Relaxed structures: Hf2Zr2C3

One point defect at a time was put into Hf2Zr2C3: C vacancy (next to 4 Hf and 2 Zr); Zr vacancy; Zr-on-Hf antisite. The perfect cell has 28 atoms. Its lattice was held, and the atoms relaxed.

Hf2Zr2C3 (P-1), relaxed in PBEsol:
{"group": "P-1", "cell": {"a": 3.289, "b": 5.655, "c": 5.684, "alpha": 99.09, "beta": 90.0, "gamma": 106.91}, "sites": [["C", "1a", 0, 0, 0], ["C", "2i", 0.2506, 0.5018, 0.7503], ["Hf", "2i", 0.374, 0.7482, 0.1109], ["Zr", "2i", 0.1327, 0.2645, 0.3689]]}

Hf2Zr2C3 (P-1), relaxed in r2SCAN+rVV10:
{"group": "P-1", "cell": {"a": 3.307, "b": 5.688, "c": 5.719, "alpha": 99.09, "beta": 90.0, "gamma": 106.9}, "sites": [["C", "1a", 0, 0, 0], ["C", "2i", 0.2511, 0.5019, 0.7507], ["Hf", "2i", 0.3742, 0.7481, 0.1102], ["Zr", "2i", 0.1322, 0.2649, 0.3687]]}

A neutral C vacancy (next to 4 Hf and 2 Zr) in Hf2Zr2C3 (P-1), 28-atom cell, relaxed in r2SCAN:
{"group": "P-1", "cell": {"a": 7.381, "b": 7.418, "c": 8.703, "alpha": 90.33, "beta": 114.57, "gamma": 107.37}, "sites": [["C", "1g", 0, 0.5, 0.5], ["C", "2i", 0.1233, 0.9385, 0.6905], ["C", "2i", 0.1248, 0.4379, 0.1861], ["C", "2i", 0.3747, 0.3125, 0.5605], ["C", "2i", 0.375, 0.8126, 0.0607], ["C", "2i", 0.495, 0.2476, 0.2469], ["Hf", "2i", 0.1858, 0.6669, 0.7741], ["Hf", "2i", 0.1937, 0.1705, 0.2857], ["Hf", "2i", 0.312, 0.585, 0.4757], ["Hf", "2i", 0.3235, 0.0899, 0.9737], ["Zr", "2i", 0.0645, 0.215, 0.5872], ["Zr", "2i", 0.0713, 0.71, 0.0883], ["Zr", "2i", 0.4347, 0.0334, 0.6656], ["Zr", "2i", 0.4354, 0.5328, 0.167]]}

A neutral C vacancy (next to 4 Hf and 2 Zr) in Hf2Zr2C3 (P-1), 28-atom cell, relaxed in PBEsol:
{"group": "P-1", "cell": {"a": 7.322, "b": 7.357, "c": 8.628, "alpha": 90.29, "beta": 114.54, "gamma": 107.37}, "sites": [["C", "1g", 0, 0.5, 0.5], ["C", "2i", 0.1233, 0.9388, 0.6903], ["C", "2i", 0.1248, 0.4381, 0.1859], ["C", "2i", 0.3747, 0.3122, 0.5607], ["C", "2i", 0.3751, 0.8125, 0.061], ["C", "2i", 0.4952, 0.2476, 0.247], ["Hf", "2i", 0.1858, 0.6658, 0.7746], ["Hf", "2i", 0.1934, 0.1697, 0.2853], ["Hf", "2i", 0.312, 0.5856, 0.4751], ["Hf", "2i", 0.3227, 0.09, 0.9734], ["Zr", "2i", 0.0644, 0.2154, 0.5873], ["Zr", "2i", 0.0708, 0.7104, 0.0887], ["Zr", "2i", 0.4345, 0.0331, 0.6648], ["Zr", "2i", 0.4358, 0.533, 0.1662]]}

A neutral C vacancy (next to 4 Hf and 2 Zr) in Hf2Zr2C3 (P-1), 28-atom cell, relaxed in r2SCAN+rVV10:
{"group": "P-1", "cell": {"a": 7.364, "b": 7.402, "c": 8.68, "alpha": 90.32, "beta": 114.55, "gamma": 107.38}, "sites": [["C", "1g", 0, 0.5, 0.5], ["C", "2i", 0.1233, 0.9385, 0.6904], ["C", "2i", 0.1248, 0.4378, 0.1861], ["C", "2i", 0.3746, 0.3125, 0.5606], ["C", "2i", 0.3749, 0.8126, 0.0608], ["C", "2i", 0.4949, 0.2475, 0.247], ["Hf", "2i", 0.1858, 0.6667, 0.7743], ["Hf", "2i", 0.1935, 0.17, 0.2855], ["Hf", "2i", 0.312, 0.5852, 0.4755], ["Hf", "2i", 0.3231, 0.09, 0.9735], ["Zr", "2i", 0.0644, 0.2151, 0.5875], ["Zr", "2i", 0.0709, 0.7104, 0.0886], ["Zr", "2i", 0.4349, 0.0333, 0.6652], ["Zr", "2i", 0.4355, 0.5328, 0.1665]]}

A neutral Zr vacancy in Hf2Zr2C3 (P-1), 28-atom cell, relaxed in r2SCAN:
27
Lattice="-5.4556 -4.9712 0.0025 -4.5088 1.6571 -5.6526 6.4024 -1.6571 -5.6576" pbc="T T T"
Hf 0.444 -1.623 -10.704
C -1.01 -3.223 -9.919
Zr -2.444 -1.687 -9.23
Zr -0.215 -3.362 -7.774
Zr -0.145 -0.003 -7.732
C -1.538 -1.671 -7.081
C -7 -3.319 -7.037
C -1.537 -4.968 -6.946
Hf -3.034 -3.329 -6.268
Hf 2.426 -1.641 -6.286
Hf -3.02 0.02 -6.228
C 0.96 -0.004 -5.68
C 0.959 -3.345 -5.641
C -4.504 -1.627 -5.641
Hf -0.511 -4.986 -5.002
Hf -6.028 -3.306 -4.995
Hf -0.513 -1.677 -5.035
C -1.957 -0.102 -4.28
C -2.038 -3.32 -4.226
C 3.444 -1.654 -4.231
Zr -3.415 -4.971 -3.558
Zr -3.407 -1.637 -3.582
Zr -1.106 -3.314 -2.077
Zr -1.18 0.065 -2.139
C -2.498 -1.638 -1.427
Hf -3.967 -3.332 -0.566
C -0.058 0.001 -0.148

A neutral Zr vacancy in Hf2Zr2C3 (P-1), 28-atom cell, relaxed in PBEsol:
27
Lattice="-5.4104 -4.9331 0.0011 -4.4728 1.6444 -5.6045 6.348 -1.6444 -5.6068" pbc="T T T"
Hf 0.436 -1.613 -10.606
C -1.008 -3.204 -9.827
Zr -2.432 -1.673 -9.149
Zr -0.208 -3.34 -7.701
Zr -0.141 -0.003 -7.67
C -6.942 -3.294 -6.983
C -1.527 -1.656 -7.019
C -1.529 -4.932 -6.898
Hf -3.009 -3.301 -6.219
Hf 2.406 -1.629 -6.234
Hf -2.995 0.017 -6.184
C 0.949 -3.314 -5.599
C -4.468 -1.62 -5.596
C 0.947 -0.002 -5.627
Hf -0.509 -4.946 -4.951
Hf -0.51 -1.664 -4.987
Hf -5.977 -3.281 -4.949
C -2.018 -3.293 -4.189
C 3.412 -1.643 -4.194
C -1.95 -0.091 -4.236
Zr -3.394 -4.932 -3.525
Zr -3.386 -1.625 -3.548
Zr -1.093 -3.285 -2.061
Zr -1.158 0.061 -2.121
C -2.476 -1.628 -1.414
Hf -3.934 -3.304 -0.575
C -0.054 0 -0.131

A neutral Zr vacancy in Hf2Zr2C3 (P-1), 28-atom cell, relaxed in r2SCAN+rVV10:
27
Lattice="-5.4421 -4.9605 0.001 -4.4992 1.6535 -5.6401 6.3851 -1.6535 -5.6421" pbc="T T T"
Hf 0.441 -1.62 -10.673
C -1.011 -3.221 -9.895
Zr -2.446 -1.686 -9.206
Zr -0.211 -3.355 -7.756
Zr -0.138 -0.005 -7.719
C -1.536 -1.666 -7.064
C -6.984 -3.312 -7.023
C -1.536 -4.959 -6.932
Hf -3.027 -3.321 -6.257
Hf 2.418 -1.638 -6.275
Hf -3.014 0.02 -6.218
C 0.955 -0.004 -5.665
C 0.955 -3.337 -5.628
C -4.494 -1.624 -5.629
Hf -0.511 -4.975 -4.986
Hf -6.015 -3.3 -4.985
Hf -0.515 -1.673 -5.021
C -1.956 -0.097 -4.269
C -2.035 -3.312 -4.216
C 3.433 -1.652 -4.219
Zr -3.407 -1.629 -3.57
Zr -3.413 -4.96 -3.547
Zr -1.099 -3.305 -2.075
Zr -1.172 0.065 -2.135
C -2.492 -1.635 -1.424
Hf -3.957 -3.324 -0.568
C -0.056 0.002 -0.142

A neutral Zr-on-Hf antisite in Hf2Zr2C3 (P-1), 28-atom cell, relaxed in r2SCAN:
28
Lattice="-5.4556 -4.9712 0.0025 -4.5088 1.6571 -5.6526 6.4024 -1.6571 -5.6576" pbc="T T T"
Hf 0.416 -1.657 -10.687
C -1.094 -3.303 -9.892
Zr -2.466 -4.971 -9.222
Zr -2.466 -1.653 -9.224
Zr -0.158 -3.309 -7.735
Zr -0.154 0.002 -7.737
C -1.533 -4.971 -7.064
C -6.997 -3.312 -7.075
C -1.534 -1.654 -7.063
Hf -3.028 -3.314 -6.275
Hf 2.427 -1.662 -6.279
Hf -3.028 0.003 -6.273
C 0.946 -6.627 -5.654
C 0.946 -3.315 -5.656
C -4.497 -1.645 -5.661
C 0.959 -0.013 -5.664
Hf -0.531 -4.971 -5.034
Zr -5.981 -3.313 -5.018
Hf -0.53 -1.657 -5.033
C -2.026 -3.316 -4.245
C 3.43 -1.659 -4.248
C -2.038 -0.011 -4.236
Zr -3.406 -4.976 -3.575
Zr -3.409 -1.661 -3.57
Zr -1.1 -3.315 -2.083
Zr -1.102 -0.002 -2.081
C -2.481 -1.658 -1.408
Hf -3.979 -3.314 -0.619

A neutral Zr-on-Hf antisite in Hf2Zr2C3 (P-1), 28-atom cell, relaxed in PBEsol:
28
Lattice="-5.4104 -4.9331 0.0011 -4.4728 1.6444 -5.6045 6.348 -1.6444 -5.6068" pbc="T T T"
Hf 0.409 -1.644 -10.588
C -1.086 -3.279 -9.805
Zr -2.454 -4.934 -9.139
Zr -2.454 -1.641 -9.141
Zr -0.151 -3.284 -7.672
Zr -0.147 0.002 -7.674
C -1.522 -4.933 -7.005
C -6.939 -3.287 -7.015
C -1.523 -1.641 -7.004
Hf -3.004 -3.289 -6.228
Hf 2.406 -1.649 -6.23
Hf -3.004 0.003 -6.226
C 0.937 -6.576 -5.605
C 0.937 -3.289 -5.606
C -4.462 -1.634 -5.612
C 0.949 -0.011 -5.614
Hf -0.528 -4.933 -4.984
Zr -5.935 -3.288 -4.972
Hf -0.528 -1.644 -4.983
C -2.011 -3.29 -4.206
C 3.4 -1.646 -4.208
C -2.021 -0.01 -4.199
Zr -3.385 -4.937 -3.541
Zr -3.389 -1.648 -3.536
Zr -1.085 -3.289 -2.068
Zr -1.086 -0.002 -2.066
C -2.46 -1.646 -1.399
Hf -3.946 -3.289 -0.621

A neutral Zr-on-Hf antisite in Hf2Zr2C3 (P-1), 28-atom cell, relaxed in r2SCAN+rVV10:
28
Lattice="-5.4421 -4.9605 0.001 -4.4992 1.6535 -5.6401 6.3851 -1.6535 -5.6421" pbc="T T T"
Hf 0.411 -1.653 -10.658
C -1.094 -3.296 -9.868
Zr -2.467 -4.961 -9.198
Zr -2.467 -1.649 -9.2
Zr -0.155 -3.302 -7.719
Zr -0.151 0.002 -7.721
C -6.981 -3.305 -7.059
C -1.531 -4.961 -7.048
C -1.532 -1.651 -7.046
Hf -3.022 -3.307 -6.264
Hf 2.42 -1.658 -6.266
Hf -3.022 0.003 -6.261
C 0.956 -0.013 -5.65
C 0.942 -6.613 -5.64
C 0.942 -3.308 -5.642
C -4.487 -1.642 -5.648
Hf -0.531 -4.961 -5.019
Zr -5.968 -3.306 -5.005
Hf -0.531 -1.653 -5.018
C -2.023 -3.308 -4.235
C 3.42 -1.655 -4.236
C -2.034 -0.011 -4.227
Zr -3.403 -4.965 -3.566
Zr -3.406 -1.657 -3.56
Zr -1.094 -3.308 -2.08
Zr -1.095 -0.002 -2.078
C -2.475 -1.655 -1.405
Hf -3.969 -3.307 -0.621
